Relaxed structures: LiC2O2

Biaxial strain was applied to LiC2O2 in the (010) plane. Positive strain is tensile. The atoms and the rest of the lattice relaxed, so that the only stress is the imposed one.

LiC2O2 (C2/m), relaxed in mBEEF (VASP):
{"group": "C2/m", "cell": {"a": 7.255, "b": 9.413, "c": 3.299, "beta": 103.38}, "sites": [["C", "4h", 0, 0.3904, 0.5], ["C", "4i", 0.1398, 0.5, 0.6656], ["Li", "4g", 0, 0.1442, 0], ["O", "4h", 0, 0.2571, 0.5], ["O", "4i", 0.1918, 0, 0.1343]]}

LiC2O2 (C2/m), relaxed in HISS (our DFT code):
{"group": "C2/m", "cell": {"a": 7.234, "b": 9.478, "c": 3.319, "beta": 103.52}, "sites": [["C", "4h", 0, 0.392, 0.5], ["C", "4i", 0.1391, 0.5, 0.665], ["Li", "4g", 0, 0.1457, 0], ["O", "4h", 0, 0.2609, 0.5], ["O", "4i", 0.1936, 0, 0.1356]]}

LiC2O2 (C2/m), -1% biaxial strain in the (010) plane, relaxed in HSE06 (our DFT code):
{"group": "C2/m", "cell": {"a": 7.247, "b": 9.553, "c": 3.315, "beta": 104.54}, "sites": [["C", "4h", 0, 0.3921, 0.5], ["C", "4i", 0.1406, 0.5, 0.6689], ["Li", "4g", 0, 0.1469, 0], ["O", "4h", 0, 0.2613, 0.5], ["O", "4i", 0.1904, 0, 0.1279]]}

LiC2O2 (C2/m), -1% biaxial strain in the (010) plane, relaxed in PBEsol (our DFT code):
{"group": "C2/m", "cell": {"a": 7.095, "b": 9.61, "c": 3.269, "beta": 101.68}, "sites": [["C", "4h", 0, 0.392, 0.5], ["C", "4i", 0.1404, 0.5, 0.6713], ["Li", "4g", 0, 0.147, 0], ["O", "4h", 0, 0.2611, 0.5], ["O", "4i", 0.1903, 0, 0.1243]]}

LiC2O2 (C2/m), -1% biaxial strain in the (010) plane, relaxed in r2SCAN (our DFT code):
{"group": "C2/m", "cell": {"a": 7.055, "b": 9.579, "c": 3.261, "beta": 101.19}, "sites": [["C", "4h", 0, 0.3919, 0.5], ["C", "4i", 0.1403, 0.5, 0.6696], ["Li", "4g", 0, 0.1467, 0], ["O", "4h", 0, 0.261, 0.5], ["O", "4i", 0.1909, 0, 0.1261]]}

LiC2O2 (C2/m), -1% biaxial strain in the (010) plane, relaxed in mBEEF (VASP):
{"group": "C2/m", "cell": {"a": 7.177, "b": 9.476, "c": 3.266, "beta": 103.28}, "sites": [["C", "4h", 0, 0.3911, 0.5], ["C", "4i", 0.1405, 0.5, 0.6694], ["Li", "4g", 0, 0.1453, 0], ["O", "4h", 0, 0.2587, 0.5], ["O", "4i", 0.1901, 0, 0.1259]]}

LiC2O2 (C2/m), -1% biaxial strain in the (010) plane, relaxed in HISS (our DFT code):
{"group": "C2/m", "cell": {"a": 7.164, "b": 9.526, "c": 3.286, "beta": 103.57}, "sites": [["C", "4h", 0, 0.3925, 0.5], ["C", "4i", 0.1397, 0.5, 0.6692], ["Li", "4g", 0, 0.1464, 0], ["O", "4h", 0, 0.2621, 0.5], ["O", "4i", 0.192, 0, 0.1259]]}

LiC2O2 (C2/m), +1% biaxial strain in the (010) plane, relaxed in HSE06 (our DFT code):
{"group": "C2/m", "cell": {"a": 7.394, "b": 9.455, "c": 3.382, "beta": 104.54}, "sites": [["C", "4h", 0, 0.391, 0.5], ["C", "4i", 0.1392, 0.5, 0.661], ["Li", "4g", 0, 0.1456, 0], ["O", "4h", 0, 0.2588, 0.5], ["O", "4i", 0.1938, 0, 0.1455]]}

LiC2O2 (C2/m), +1% biaxial strain in the (010) plane, relaxed in PBEsol (our DFT code):
{"group": "C2/m", "cell": {"a": 7.238, "b": 9.509, "c": 3.335, "beta": 101.68}, "sites": [["C", "4h", 0, 0.3908, 0.5], ["C", "4i", 0.1391, 0.5, 0.6639], ["Li", "4g", 0, 0.1457, 0], ["O", "4h", 0, 0.2585, 0.5], ["O", "4i", 0.1937, 0, 0.1408]]}

LiC2O2 (C2/m), +1% biaxial strain in the (010) plane, relaxed in r2SCAN (our DFT code):
{"group": "C2/m", "cell": {"a": 7.197, "b": 9.48, "c": 3.327, "beta": 101.19}, "sites": [["C", "4h", 0, 0.3908, 0.5], ["C", "4i", 0.1389, 0.5, 0.6632], ["Li", "4g", 0, 0.1453, 0], ["O", "4h", 0, 0.2585, 0.5], ["O", "4i", 0.1945, 0, 0.1406]]}

LiC2O2 (C2/m), +1% biaxial strain in the (010) plane, relaxed in mBEEF (VASP):
{"group": "C2/m", "cell": {"a": 7.322, "b": 9.36, "c": 3.332, "beta": 103.28}, "sites": [["C", "4h", 0, 0.3898, 0.5], ["C", "4i", 0.1391, 0.5, 0.662], ["Li", "4g", 0, 0.1438, 0], ["O", "4h", 0, 0.2557, 0.5], ["O", "4i", 0.1935, 0, 0.1424]]}

LiC2O2 (C2/m), +1% biaxial strain in the (010) plane, relaxed in HISS (our DFT code):
{"group": "C2/m", "cell": {"a": 7.309, "b": 9.43, "c": 3.352, "beta": 103.57}, "sites": [["C", "4h", 0, 0.3914, 0.5], ["C", "4i", 0.1384, 0.5, 0.6616], ["Li", "4g", 0, 0.1451, 0], ["O", "4h", 0, 0.2596, 0.5], ["O", "4i", 0.1954, 0, 0.1433]]}

LiC2O2 (C2/m), +2% biaxial strain in the (010) plane, relaxed in HSE06 (our DFT code):
{"group": "C2/m", "cell": {"a": 7.467, "b": 9.405, "c": 3.415, "beta": 104.54}, "sites": [["C", "4h", 0, 0.3904, 0.5], ["C", "4i", 0.1384, 0.5, 0.6583], ["Li", "4g", 0, 0.1451, 0], ["O", "4h", 0, 0.2575, 0.5], ["O", "4i", 0.1959, 0, 0.1518]]}

LiC2O2 (C2/m), +2% biaxial strain in the (010) plane, relaxed in PBEsol (our DFT code):
{"group": "C2/m", "cell": {"a": 7.31, "b": 9.456, "c": 3.368, "beta": 101.68}, "sites": [["C", "4h", 0, 0.3902, 0.5], ["C", "4i", 0.1383, 0.5, 0.6613], ["Li", "4g", 0, 0.1451, 0], ["O", "4h", 0, 0.2572, 0.5], ["O", "4i", 0.1957, 0, 0.1468]]}

LiC2O2 (C2/m), +2% biaxial strain in the (010) plane, relaxed in r2SCAN (our DFT code):
{"group": "C2/m", "cell": {"a": 7.268, "b": 9.429, "c": 3.36, "beta": 101.19}, "sites": [["C", "4h", 0, 0.3902, 0.5], ["C", "4i", 0.138, 0.5, 0.6609], ["Li", "4g", 0, 0.1448, 0], ["O", "4h", 0, 0.2571, 0.5], ["O", "4i", 0.1965, 0, 0.146]]}

LiC2O2 (C2/m), +2% biaxial strain in the (010) plane, relaxed in mBEEF (VASP):
{"group": "C2/m", "cell": {"a": 7.395, "b": 9.295, "c": 3.365, "beta": 103.28}, "sites": [["C", "4h", 0, 0.3891, 0.5], ["C", "4i", 0.1383, 0.5, 0.6595], ["Li", "4g", 0, 0.1429, 0], ["O", "4h", 0, 0.254, 0.5], ["O", "4i", 0.1956, 0, 0.148]]}

LiC2O2 (C2/m), +2% biaxial strain in the (010) plane, relaxed in HISS (our DFT code):
{"group": "C2/m", "cell": {"a": 7.381, "b": 9.38, "c": 3.386, "beta": 103.57}, "sites": [["C", "4h", 0, 0.3909, 0.5], ["C", "4i", 0.1376, 0.5, 0.6588], ["Li", "4g", 0, 0.1445, 0], ["O", "4h", 0, 0.2584, 0.5], ["O", "4i", 0.1974, 0, 0.1497]]}

LiC2O2 (C2/m), +2% biaxial strain in the (010) plane, other dimensions held, relaxed in HSE06 (our DFT code):
{"group": "C2/m", "cell": {"a": 7.467, "b": 9.506, "c": 3.415, "beta": 104.54}, "sites": [["C", "4h", 0, 0.3914, 0.5], ["C", "4i", 0.1386, 0.5, 0.6568], ["Li", "4g", 0, 0.1455, 0], ["O", "4h", 0, 0.2599, 0.5], ["O", "4i", 0.1953, 0, 0.155]]}

LiC2O2 (C2/m), +2% biaxial strain in the (010) plane, other dimensions held, relaxed in PBEsol (our DFT code):
{"group": "C2/m", "cell": {"a": 7.31, "b": 9.56, "c": 3.368, "beta": 101.68}, "sites": [["C", "4h", 0, 0.3913, 0.5], ["C", "4i", 0.1386, 0.5, 0.6595], ["Li", "4g", 0, 0.1456, 0], ["O", "4h", 0, 0.2596, 0.5], ["O", "4i", 0.1949, 0, 0.1506]]}

LiC2O2 (C2/m), +2% biaxial strain in the (010) plane, other dimensions held, relaxed in r2SCAN (our DFT code):
{"group": "C2/m", "cell": {"a": 7.268, "b": 9.53, "c": 3.36, "beta": 101.19}, "sites": [["C", "4h", 0, 0.3912, 0.5], ["C", "4i", 0.1383, 0.5, 0.6593], ["Li", "4g", 0, 0.1453, 0], ["O", "4h", 0, 0.2595, 0.5], ["O", "4i", 0.1958, 0, 0.1496]]}

LiC2O2 (C2/m), +2% biaxial strain in the (010) plane, other dimensions held, relaxed in mBEEF (VASP):
{"group": "C2/m", "cell": {"a": 7.395, "b": 9.416, "c": 3.365, "beta": 103.28}, "sites": [["C", "4h", 0, 0.3903, 0.5], ["C", "4i", 0.1387, 0.5, 0.6575], ["Li", "4g", 0, 0.1439, 0], ["O", "4h", 0, 0.2569, 0.5], ["O", "4i", 0.1947, 0, 0.1525]]}

LiC2O2 (C2/m), +2% biaxial strain in the (010) plane, other dimensions held, relaxed in HISS (our DFT code):
{"group": "C2/m", "cell": {"a": 7.381, "b": 9.479, "c": 3.386, "beta": 103.57}, "sites": [["C", "4h", 0, 0.3919, 0.5], ["C", "4i", 0.1378, 0.5, 0.6574], ["Li", "4g", 0, 0.1449, 0], ["O", "4h", 0, 0.2607, 0.5], ["O", "4i", 0.1968, 0, 0.1529]]}
